Crystal record: TbMn2B2 (I4/mmm)

TbMn2B2 was derived from TbFe2B2 (I4/mmm) by replacing Fe by Mn.

We optimised the atoms and lattice with plane-wave PBEsol, keeping the symmetry. For comparison we relaxed it with the hybrid HSE06.

Computing times, on virtual CPUs of a shared AMD EPYC server
Method | k-points | One run
PBEsol | 11×11×11 | 2.1 min on 1 CPU
r2SCAN | 11×11×11 | 2 min on 1 CPU
HSE06 | 9×9×9 | 10 min on 16 CPUs
One run is the wall time to compute the 5-atom cell from scratch, at fixed geometry with those k-points, plus any analysis of its bands, orbitals and charges, which differs between methods.

The formation energy's elemental references include antiferromagnetic fcc Mn. PBEsol: Without U the 4f levels lie too near the Fermi level. HSE06: An open 4f shell can settle in one of several states, which need not be the lowest. HSE06 tends to make a metal's bands too wide and its moments too large, so a GGA is often nearer to measurement. Bulk TbMn2B2 was computed with parallel spins. At its relaxed geometry under PBEsol, the lower of two antiparallel starts ends about 25 meV per magnetic atom lower, so the moment, gap and stability given are not the ground state's.

Property | Method and value
Formation energy (eV/atom) | PBEsol gives −0.400
Spin moment per atom (μB) | PBEsol gives 1.58, HSE06 gives 2.77
Volume per atom (Å³) | PBEsol gives 11.17
Bulk modulus (GPa) | PBEsol gives 152

It has no band gap in PBEsol, and the states at the Fermi level are mainly Tb f and Mn d. It has none in HSE06 either. The machine-learned potential MACE-MPA-0 disagrees on the volume per atom, giving 12.24 Å³.

At 0 K, PBEsol finds no imaginary vibration at the zone centre, though the machine-learned potential MACE-MPA-0 finds a vibration that is very soft or unstable.

The crystal is tetragonal (I4/mmm). Its primitive cell in extended XYZ format, in Å:
5
Lattice="0 -3.4425 0 -3.4425 0 0 1.7212 -1.7212 -4.7149" pbc="T T T"
B -1.721 -1.721 -1.061
B 0 -3.442 -3.654
Mn -1.721 -3.442 -2.357
Mn 0 -1.721 -2.357
Tb 0 0 0